Relaxed structures: SrPd5

In SrPd5, every Sr atom was replaced by Ca or Ba. Each began in the structure of SrPd5, and the atoms and the lattice relaxed within its symmetry.

SrPd5 (P6/mmm), relaxed in PBEsol (VASP):
{"group": "P6/mmm", "cell": {"a": 5.362, "c": 4.354}, "sites": [["Pd", "2c", "1/3", "2/3", 0], ["Pd", "3g", 0, 0.5, 0.5], ["Sr", "1a", 0, 0, 0]]}

SrPd5 (P6/mmm), relaxed in r2SCAN+rVV10 (VASP):
{"group": "P6/mmm", "cell": {"a": 5.395, "c": 4.377}, "sites": [["Pd", "2c", "1/3", "2/3", 0], ["Pd", "3g", 0, 0.5, 0.5], ["Sr", "1a", 0, 0, 0]]}

CaPd5 (P6/mmm), relaxed in PBEsol (VASP):
{"group": "P6/mmm", "cell": {"a": 5.256, "c": 4.382}, "sites": [["Ca", "1a", 0, 0, 0], ["Pd", "2c", "1/3", "2/3", 0], ["Pd", "3g", 0, 0.5, 0.5]]}

BaPd5 (P6/mmm), relaxed in PBEsol (VASP):
{"group": "P6/mmm", "cell": {"a": 5.468, "c": 4.328}, "sites": [["Ba", "1a", 0, 0, 0], ["Pd", "2c", "1/3", "2/3", 0], ["Pd", "3g", 0, 0.5, 0.5]]}

BaPd5 (P6/mmm), relaxed in r2SCAN+rVV10 (VASP):
{"group": "P6/mmm", "cell": {"a": 5.518, "c": 4.344}, "sites": [["Ba", "1a", 0, 0, 0], ["Pd", "2c", "1/3", "2/3", 0], ["Pd", "3g", 0, 0.5, 0.5]]}

CaPd5 (P6/mmm), held on the lattice of SrPd5, relaxed in PBEsol (VASP):
{"group": "P6/mmm", "cell": {"a": 5.362, "c": 4.354}, "sites": [["Ca", "1a", 0, 0, 0], ["Pd", "2c", "1/3", "2/3", 0], ["Pd", "3g", 0, 0.5, 0.5]]}
